Na3LiCu2As2 (Pm)

This crystal was built from Na2CuAs (Cmcm) by replacing 25% of the Na by Li in an ordered pattern.

Method
Structure relaxed by PBEsol in the program GPAW. Also run on that structure: the hybrid HSE06 (VASP). Relaxed separately: the machine-learned potential PET-MAD-S 1.6.

Computing times, on virtual CPUs of a shared AMD EPYC server
Method | k-points | One run
PBEsol (GPAW) | 7×7×7 | 3 min on 4 CPUs
HSE06 (VASP) | 6×6×6 | not given
PET-MAD-S 1.6 | n/a | under 1 s on 1 CPU
One run is the wall time to compute the 8-atom cell from scratch, at fixed geometry with those k-points, plus any analysis of its bands, orbitals and charges, which differs between methods. HSE06 (VASP) takes its exact exchange from every second k-point along each axis.

Structure
The crystal is monoclinic (Pm). Its primitive cell in extended XYZ format, in Å:
8
Lattice="4.2477 -3.449 0 4.3571 3.5852 0 0 0 5.15" pbc="T T T"
Li 5.733 -1.038 1.288
Na 2.838 1.111 3.863
Na 5.877 1.07 3.863
Na 2.745 -0.97 1.288
Cu 4.269 -3.424 0.004
Cu 4.269 -3.424 2.571
As 4.242 1.677 1.288
As 4.338 -1.491 3.863

Properties
Property | PBEsol | HSE06 | PET-MAD-S 1.6
Band gap (eV) | 0.35 | 1.06 | n/a
Formation energy (eV/atom) | −0.353 | n/a | −0.477
Volume per atom (Å³) | 19.48 | n/a | 19.56
Bulk modulus (GPa) | 35 | n/a | 32
Shear modulus (GPa) | 19 | n/a | 18
Debye temperature from elasticity (K) | 279 | n/a | 268

In PBEsol the gap is indirect; the valence edge is mainly As p and Cu d; the conduction edge is mainly Cu p and Na s.

Stability
At 0 K, PET-MAD-S 1.6 finds no imaginary vibration in a supercell of 64 atoms. Its PBEsol energy of mixing from Na2CuAs and Li2CuAs in the Cmcm structure is +22 meV/atom.